Relaxed structures: Rh5Al3

Biaxial strain was applied to Rh5Al3 in the (001) plane. Positive strain is tensile. Indices refer to the conventional cell of the ordered crystal (Cmmm). On the cubic axes of the simpler crystal in which Al and Rh aren't told apart, (001) is of the type {110}. The atoms and the rest of the lattice relaxed, so that the only stress is the imposed one.

Rh5Al3 (Cmmm), -0.5% biaxial strain in the (001) plane, relaxed in r2SCAN (VASP):
{"group": "Cmmm", "cell": {"a": 6.348, "b": 8.25, "c": 4.111}, "sites": [["Al", "2b", 0, 0.5, 0], ["Al", "4j", 0, 0.231, 0.5], ["Rh", "2a", 0, 0, 0], ["Rh", "4e", 0.25, 0.25, 0], ["Rh", "4h", 0.2257, 0.5, 0.5]]}

Rh5Al3 (Cmmm), -0.5% biaxial strain in the (001) plane, relaxed in PBEsol (VASP):
{"group": "Cmmm", "cell": {"a": 6.369, "b": 8.196, "c": 4.086}, "sites": [["Al", "2b", 0, 0.5, 0], ["Al", "4j", 0, 0.2292, 0.5], ["Rh", "2a", 0, 0, 0], ["Rh", "4e", 0.25, 0.25, 0], ["Rh", "4h", 0.2249, 0.5, 0.5]]}

Rh5Al3 (Cmmm), +0.5% biaxial strain in the (001) plane, relaxed in r2SCAN (VASP):
{"group": "Cmmm", "cell": {"a": 6.412, "b": 8.333, "c": 4.074}, "sites": [["Al", "2b", 0, 0.5, 0], ["Al", "4j", 0, 0.23, 0.5], ["Rh", "2a", 0, 0, 0], ["Rh", "4e", 0.25, 0.25, 0], ["Rh", "4h", 0.2246, 0.5, 0.5]]}

Rh5Al3 (Cmmm), +0.5% biaxial strain in the (001) plane, relaxed in PBEsol (VASP):
{"group": "Cmmm", "cell": {"a": 6.433, "b": 8.278, "c": 4.049}, "sites": [["Al", "2b", 0, 0.5, 0], ["Al", "4j", 0, 0.2282, 0.5], ["Rh", "2a", 0, 0, 0], ["Rh", "4e", 0.25, 0.25, 0], ["Rh", "4h", 0.2241, 0.5, 0.5]]}

Rh5Al3 (Cmmm), +1% biaxial strain in the (001) plane, relaxed in r2SCAN (VASP):
{"group": "Cmmm", "cell": {"a": 6.444, "b": 8.374, "c": 4.056}, "sites": [["Al", "2b", 0, 0.5, 0], ["Al", "4j", 0, 0.2295, 0.5], ["Rh", "2a", 0, 0, 0], ["Rh", "4e", 0.25, 0.25, 0], ["Rh", "4h", 0.2241, 0.5, 0.5]]}

Rh5Al3 (Cmmm), +1% biaxial strain in the (001) plane, relaxed in PBEsol (VASP):
{"group": "Cmmm", "cell": {"a": 6.465, "b": 8.319, "c": 4.03}, "sites": [["Al", "2b", 0, 0.5, 0], ["Al", "4j", 0, 0.2276, 0.5], ["Rh", "2a", 0, 0, 0], ["Rh", "4e", 0.25, 0.25, 0], ["Rh", "4h", 0.2237, 0.5, 0.5]]}

Rh5Al3 (Cmmm), +1% biaxial strain in the (001) plane, other dimensions held, relaxed in r2SCAN (VASP):
{"group": "Cmmm", "cell": {"a": 6.444, "b": 8.374, "c": 4.093}, "sites": [["Al", "2b", 0, 0.5, 0], ["Al", "4j", 0, 0.2296, 0.5], ["Rh", "2a", 0, 0, 0], ["Rh", "4e", 0.25, 0.25, 0], ["Rh", "4h", 0.2245, 0.5, 0.5]]}

Rh5Al3 (Cmmm), +1% biaxial strain in the (001) plane, other dimensions held, relaxed in PBEsol (VASP):
{"group": "Cmmm", "cell": {"a": 6.465, "b": 8.319, "c": 4.067}, "sites": [["Al", "2b", 0, 0.5, 0], ["Al", "4j", 0, 0.2277, 0.5], ["Rh", "2a", 0, 0, 0], ["Rh", "4e", 0.25, 0.25, 0], ["Rh", "4h", 0.2239, 0.5, 0.5]]}
